Relaxed structures: Pt2Si

In Pt2Si, one Si atom in 9 (site 1 of 2) was replaced by Mg, Cr or Pb. All runs used one cell of 27 atoms, in which the atoms and the lattice relaxed.

Pt2Si (P31m), relaxed in MS-B86bl (VASP):
{"group": "P31m", "cell": {"a": 6.49, "c": 3.538}, "sites": [["Pt", "3c", 0, 0.2762, 0.4988], ["Pt", "3c", 0, 0.6179, 0.9988], ["Si", "1a", 0, 0, 0.9991], ["Si", "2b", "1/3", "2/3", 0.504]]}

Pt2Si (P31m), relaxed in HSEsol (our DFT code):
{"group": "P31m", "cell": {"a": 6.437, "c": 3.545}, "sites": [["Pt", "3c", 0, 0.2753, 0.5002], ["Pt", "3c", 0, 0.6167, 0.0003], ["Si", "1a", 0, 0, 0.0002], ["Si", "2b", "1/3", "2/3", 0.4993]]}

Pt2Si (P31m), relaxed in optB88-vdW (CP2K):
{"group": "P31m", "cell": {"a": 6.555, "c": 3.686}, "sites": [["Pt", "3c", 0, 0.3749, 0.0224], ["Pt", "3c", 0, 0.7149, 0.5283], ["Si", "1a", 0, 0, 0.019], ["Si", "2b", "1/3", "2/3", 0.4144]]}

Mg substituting for Si (site 1 of 2) in Pt2Si (P31m), 1 in 9, relaxed in PBEsol (our DFT code):
{"group": "R3m", "cell": {"a": 11.36, "c": 10.547}, "sites": [["Mg", "3a", 0, 0, 0.0198], ["Pt", "9b", 0.0894, 0.1789, 0.4922], ["Pt", "9b", 0.0903, 0.1807, 0.8389], ["Pt", "9b", 0.1066, 0.2132, 0.1599], ["Pt", "9b", 0.2007, 0.4014, 0.67], ["Pt", "9b", 0.2094, 0.4187, 0.3367], ["Pt", "9b", 0.2108, 0.4216, 0.9841], ["Si", "3a", 0, 0, 0.3067], ["Si", "3a", 0, 0, 0.6686], ["Si", "18c", 0.0112, 0.3371, 0.5099]]}

Mg substituting for Si (site 1 of 2) in Pt2Si (P31m), 1 in 9, relaxed in r2SCAN (our DFT code):
{"group": "R3m", "cell": {"a": 11.282, "c": 10.948}, "sites": [["Mg", "3a", 0, 0, 0.9995], ["Pt", "9b", 0.0915, 0.1831, 0.4888], ["Pt", "9b", 0.0949, 0.1898, 0.8277], ["Pt", "9b", 0.1003, 0.2006, 0.1591], ["Pt", "9b", 0.2025, 0.405, 0.6601], ["Pt", "9b", 0.2088, 0.4176, 0.9879], ["Pt", "9b", 0.2096, 0.4191, 0.3293], ["Si", "3a", 0, 0, 0.3147], ["Si", "3a", 0, 0, 0.6677], ["Si", "18c", 0.0002, 0.3377, 0.1932]]}

Mg substituting for Si (site 1 of 2) in Pt2Si (P31m), 1 in 9, relaxed in MS-B86bl (VASP):
{"group": "R3m", "cell": {"a": 11.363, "c": 10.518}, "sites": [["Mg", "3a", 0, 0, 0.017], ["Pt", "9b", 0.0892, 0.1783, 0.4936], ["Pt", "9b", 0.0914, 0.1829, 0.8374], ["Pt", "9b", 0.1048, 0.2097, 0.1628], ["Pt", "9b", 0.2012, 0.4023, 0.6688], ["Pt", "9b", 0.209, 0.4179, 0.337], ["Pt", "9b", 0.2098, 0.4197, 0.9873], ["Si", "3a", 0, 0, 0.3096], ["Si", "3a", 0, 0, 0.6699], ["Si", "18c", 0.0096, 0.336, 0.5072]]}

Mg substituting for Si (site 1 of 2) in Pt2Si (P31m), 1 in 9, relaxed in HSEsol (our DFT code):
{"group": "R3m", "cell": {"a": 11.236, "c": 10.597}, "sites": [["Mg", "3a", 0, 0, 0.01], ["Pt", "9b", 0.0896, 0.1791, 0.4944], ["Pt", "9b", 0.0922, 0.1845, 0.8345], ["Pt", "9b", 0.1013, 0.2026, 0.1642], ["Pt", "9b", 0.2016, 0.4031, 0.6658], ["Pt", "9b", 0.2082, 0.4164, 0.9905], ["Pt", "9b", 0.2082, 0.4165, 0.3359], ["Si", "3a", 0, 0, 0.3148], ["Si", "3a", 0, 0, 0.67], ["Si", "18c", 0.0069, 0.335, 0.5083]]}

Mg substituting for Si (site 1 of 2) in Pt2Si (P31m), 1 in 9, relaxed in HSE06 (our DFT code):
{"group": "R3m", "cell": {"a": 11.248, "c": 10.83}, "sites": [["Mg", "3a", 0, 0, 0.0008], ["Pt", "9b", 0.0904, 0.1808, 0.4917], ["Pt", "9b", 0.0939, 0.1878, 0.8289], ["Pt", "9b", 0.0979, 0.1959, 0.1639], ["Pt", "9b", 0.2019, 0.4038, 0.6607], ["Pt", "9b", 0.2066, 0.4132, 0.9915], ["Pt", "9b", 0.2082, 0.4163, 0.3316], ["Si", "3a", 0, 0, 0.3189], ["Si", "3a", 0, 0, 0.6683], ["Si", "18c", 0.0001, 0.3372, 0.1845]]}

Cr substituting for Si (site 1 of 2) in Pt2Si (P31m), 1 in 9, spin-polarized, relaxed in PBEsol (our DFT code):
{"group": "R3m", "cell": {"a": 11.416, "c": 10.38}, "sites": [["Cr", "3a", 0, 0, 0.0296], ["Pt", "9b", 0.0884, 0.1767, 0.8455], ["Pt", "9b", 0.0898, 0.1795, 0.492], ["Pt", "9b", 0.1078, 0.2156, 0.1552], ["Pt", "9b", 0.2018, 0.4037, 0.6746], ["Pt", "9b", 0.2097, 0.4195, 0.3367], ["Pt", "9b", 0.2124, 0.4247, 0.9816], ["Si", "3a", 0, 0, 0.3035], ["Si", "3a", 0, 0, 0.6678], ["Si", "18c", 0.0128, 0.3379, 0.507]]}

Cr substituting for Si (site 1 of 2) in Pt2Si (P31m), 1 in 9, spin-polarized, relaxed in r2SCAN (our DFT code) (doubtful):
{"group": "R3m", "cell": {"a": 11.352, "c": 10.769}, "sites": [["Cr", "3a", 0, 0, 0.019], ["Pt", "9b", 0.0906, 0.1812, 0.488], ["Pt", "9b", 0.0912, 0.1824, 0.8348], ["Pt", "9b", 0.1063, 0.2126, 0.1545], ["Pt", "9b", 0.2023, 0.4047, 0.6667], ["Pt", "9b", 0.2101, 0.4202, 0.3313], ["Pt", "9b", 0.2115, 0.4231, 0.9814], ["Si", "3a", 0, 0, 0.3062], ["Si", "3a", 0, 0, 0.6663], ["Si", "18c", 0.0096, 0.3355, 0.5231]]}

Cr substituting for Si (site 1 of 2) in Pt2Si (P31m), 1 in 9, spin-polarized, relaxed in MS-B86bl (VASP):
{"group": "R3m", "cell": {"a": 11.427, "c": 10.363}, "sites": [["Cr", "3a", 0, 0, 0.0285], ["Pt", "9b", 0.0894, 0.1789, 0.4922], ["Pt", "9b", 0.0896, 0.1793, 0.8424], ["Pt", "9b", 0.1074, 0.2147, 0.1572], ["Pt", "9b", 0.202, 0.4039, 0.6728], ["Pt", "9b", 0.2094, 0.4189, 0.3365], ["Pt", "9b", 0.2118, 0.4236, 0.9831], ["Si", "3a", 0, 0, 0.3046], ["Si", "3a", 0, 0, 0.6692], ["Si", "18c", 0.0121, 0.3372, 0.5075]]}

Cr substituting for Si (site 1 of 2) in Pt2Si (P31m), 1 in 9, spin-polarized, relaxed in HSEsol (our DFT code) (doubtful):
{"group": "R3m", "cell": {"a": 11.315, "c": 10.451}, "sites": [["Cr", "3a", 0, 0, 0.0254], ["Pt", "9b", 0.0894, 0.1787, 0.4919], ["Pt", "9b", 0.0901, 0.1802, 0.8394], ["Pt", "9b", 0.1066, 0.2133, 0.1575], ["Pt", "9b", 0.2017, 0.4033, 0.6701], ["Pt", "9b", 0.2092, 0.4183, 0.336], ["Pt", "9b", 0.2114, 0.4227, 0.9827], ["Si", "3a", 0, 0, 0.307], ["Si", "3a", 0, 0, 0.669], ["Si", "18c", 0.0114, 0.3367, 0.5109]]}

Cr substituting for Si (site 1 of 2) in Pt2Si (P31m), 1 in 9, spin-polarized, relaxed in HSE06 (our DFT code) (doubtful):
{"group": "R3m", "cell": {"a": 11.357, "c": 10.608}, "sites": [["Cr", "3a", 0, 0, 0.025], ["Pt", "9b", 0.0895, 0.179, 0.4909], ["Pt", "9b", 0.0902, 0.1805, 0.8382], ["Pt", "9b", 0.1069, 0.2138, 0.157], ["Pt", "9b", 0.2015, 0.403, 0.6689], ["Pt", "9b", 0.2094, 0.4189, 0.335], ["Pt", "9b", 0.2115, 0.4229, 0.9821], ["Si", "3a", 0, 0, 0.3072], ["Si", "3a", 0, 0, 0.6682], ["Si", "18c", 0.0114, 0.3366, 0.5139]]}

Pb substituting for Si (site 1 of 2) in Pt2Si (P31m), 1 in 9, relaxed in PBEsol (our DFT code):
{"group": "R3m", "cell": {"a": 11.463, "c": 10.664}, "sites": [["Pb", "3a", 0, 0, 0.0143], ["Pt", "9b", 0.089, 0.1779, 0.5032], ["Pt", "9b", 0.0999, 0.1999, 0.8372], ["Pt", "9b", 0.1039, 0.2079, 0.1812], ["Pt", "9b", 0.1998, 0.3995, 0.6637], ["Pt", "9b", 0.2089, 0.4177, 0.0034], ["Pt", "9b", 0.2102, 0.4203, 0.3447], ["Si", "3a", 0, 0, 0.3279], ["Si", "3a", 0, 0, 0.6793], ["Si", "18c", 0.0029, 0.3411, 0.1464]]}

Pb substituting for Si (site 1 of 2) in Pt2Si (P31m), 1 in 9, relaxed in r2SCAN (our DFT code):
{"group": "R3m", "cell": {"a": 11.421, "c": 11.02}, "sites": [["Pb", "3a", 0, 0, 0.0188], ["Pt", "9b", 0.0918, 0.1837, 0.5064], ["Pt", "9b", 0.1003, 0.2006, 0.8425], ["Pt", "9b", 0.1048, 0.2096, 0.1859], ["Pt", "9b", 0.1993, 0.3986, 0.6687], ["Pt", "9b", 0.2096, 0.4193, 0.0078], ["Pt", "9b", 0.2116, 0.4232, 0.3465], ["Si", "3a", 0, 0, 0.3339], ["Si", "3a", 0, 0, 0.6772], ["Si", "18c", 0.0013, 0.338, 0.1329]]}

Pb substituting for Si (site 1 of 2) in Pt2Si (P31m), 1 in 9, relaxed in MS-B86bl (VASP):
{"group": "R3m", "cell": {"a": 11.49, "c": 10.567}, "sites": [["Pb", "3a", 0, 0, 0.0084], ["Pt", "9b", 0.087, 0.174, 0.5008], ["Pt", "9b", 0.1009, 0.2018, 0.8315], ["Pt", "9b", 0.1034, 0.2067, 0.1772], ["Pt", "9b", 0.2, 0.4, 0.6576], ["Pt", "9b", 0.2086, 0.4172, 0], ["Pt", "9b", 0.2089, 0.4179, 0.3432], ["Si", "3a", 0, 0, 0.3235], ["Si", "3a", 0, 0, 0.6794], ["Si", "18c", 0.0047, 0.3432, 0.1597]]}

Pb substituting for Si (site 1 of 2) in Pt2Si (P31m), 1 in 9, relaxed in HSEsol (our DFT code):
{"group": "R3m", "cell": {"a": 11.365, "c": 10.637}, "sites": [["Pb", "3a", 0, 0, 0.011], ["Pt", "9b", 0.0884, 0.1767, 0.502], ["Pt", "9b", 0.0989, 0.1978, 0.8343], ["Pt", "9b", 0.102, 0.2041, 0.18], ["Pt", "9b", 0.1997, 0.3993, 0.6626], ["Pt", "9b", 0.2075, 0.4149, 0.0029], ["Pt", "9b", 0.2088, 0.4177, 0.3434], ["Si", "3a", 0, 0, 0.3282], ["Si", "3a", 0, 0, 0.6771], ["Si", "18c", 0.0031, 0.341, 0.1514]]}

Pb substituting for Si (site 1 of 2) in Pt2Si (P31m), 1 in 9, relaxed in HSE06 (our DFT code):
{"group": "R3m", "cell": {"a": 11.411, "c": 10.807}, "sites": [["Pb", "3a", 0, 0, 0.0134], ["Pt", "9b", 0.0895, 0.179, 0.5029], ["Pt", "9b", 0.0989, 0.1978, 0.8367], ["Pt", "9b", 0.1025, 0.205, 0.1822], ["Pt", "9b", 0.1994, 0.3988, 0.6649], ["Pt", "9b", 0.2076, 0.4153, 0.0047], ["Pt", "9b", 0.2096, 0.4192, 0.3441], ["Si", "3a", 0, 0, 0.3305], ["Si", "3a", 0, 0, 0.6766], ["Si", "18c", 0.0024, 0.3399, 0.1456]]}

Pb substituting for Si (site 1 of 2) in Pt2Si (P31m), 1 in 9, relaxed in optB88-vdW (CP2K):
{"group": "R3m", "cell": {"a": 11.562, "c": 11.165}, "sites": [["Pb", "3a", 0, 0, 0.0236], ["Pt", "9b", 0.0938, 0.1876, 0.508], ["Pt", "9b", 0.1019, 0.2037, 0.8459], ["Pt", "9b", 0.1075, 0.2149, 0.1878], ["Pt", "9b", 0.1997, 0.3994, 0.669], ["Pt", "9b", 0.2115, 0.423, 0.0078], ["Pt", "9b", 0.2134, 0.4269, 0.347], ["Si", "3a", 0, 0, 0.3377], ["Si", "3a", 0, 0, 0.6799], ["Si", "18c", 0.0008, 0.3373, 0.1271]]}
